Relaxed structures: Sc4TiAl3

One point defect at a time was put into Sc4TiAl3: Ti-on-Al antisite (site 1 of 3); Sc vacancy; Ti vacancy. The perfect cell has 32 atoms. Its lattice was held, and the atoms relaxed.

Sc4TiAl3 (P4/mmm), spin-polarized, relaxed in PBEsol:
{"group": "P4/mmm", "cell": {"a": 4.749, "c": 6.82}, "sites": [["Al", "1b", 0, 0, 0.5], ["Al", "1c", 0.5, 0.5, 0], ["Al", "1d", 0.5, 0.5, 0.5], ["Sc", "4i", 0, 0.5, 0.2509], ["Ti", "1a", 0, 0, 0]]}

A neutral Ti-on-Al antisite (site 1 of 3) in Sc4TiAl3 (P4/mmm), 32-atom cell, spin-polarized, relaxed in PBEsol:
{"group": "I4mm", "cell": {"a": 9.497, "c": 13.639}, "sites": [["Al", "2a", 0, 0, 0.7428], ["Al", "4b", 0, 0.5, 0.2568], ["Al", "8c", 0.2446, 0.2446, 0.2493], ["Al", "8c", 0.2487, 0.2487, 0.4995], ["Sc", "8d", 0, 0.2438, 0.3735], ["Sc", "8d", 0, 0.2442, 0.8743], ["Sc", "8d", 0, 0.253, 0.6261], ["Sc", "8d", 0, 0.2571, 0.1237], ["Ti", "2a", 0, 0, 0.0195], ["Ti", "2a", 0, 0, 0.229], ["Ti", "2a", 0, 0, 0.5067], ["Ti", "4b", 0, 0.5, 0.4923]]}

A neutral Sc vacancy in Sc4TiAl3 (P4/mmm), 32-atom cell, spin-polarized, relaxed in PBEsol:
{"group": "Imm2", "cell": {"a": 9.497, "b": 9.497, "c": 13.639}, "sites": [["Al", "4c", 0.2371, 0.5, 0.4953], ["Al", "4c", 0.2481, 0.5, 0.9987], ["Al", "4d", 0, 0.2492, 0.0006], ["Al", "4d", 0, 0.252, 0.7502], ["Al", "4d", 0, 0.2556, 0.2541], ["Al", "4d", 0, 0.2725, 0.4895], ["Sc", "2a", 0, 0, 0.1217], ["Sc", "2a", 0, 0, 0.3806], ["Sc", "2a", 0, 0, 0.625], ["Sc", "2a", 0, 0, 0.8725], ["Sc", "2b", 0, 0.5, 0.1187], ["Sc", "2b", 0, 0.5, 0.6306], ["Sc", "2b", 0, 0.5, 0.8737], ["Sc", "8e", 0.2455, 0.2535, 0.8758], ["Sc", "8e", 0.2471, 0.2471, 0.6248], ["Ti", "4c", 0.2174, 0.5, 0.2619], ["Ti", "4c", 0.2461, 0, 0.2496]]}

A neutral Ti vacancy in Sc4TiAl3 (P4/mmm), 32-atom cell, spin-polarized, relaxed in PBEsol:
{"group": "I4/mmm", "cell": {"a": 9.497, "c": 13.639}, "sites": [["Al", "4d", 0, 0.5, 0.25], ["Al", "4e", 0, 0, 0.2571], ["Al", "8f", 0.25, 0.25, 0.25], ["Al", "8h", 0.2425, 0.2425, 0.5], ["Sc", "16n", 0, 0.2412, 0.1211], ["Sc", "16n", 0, 0.2538, 0.3728], ["Ti", "2b", 0, 0, 0.5], ["Ti", "4c", 0, 0.5, 0]]}
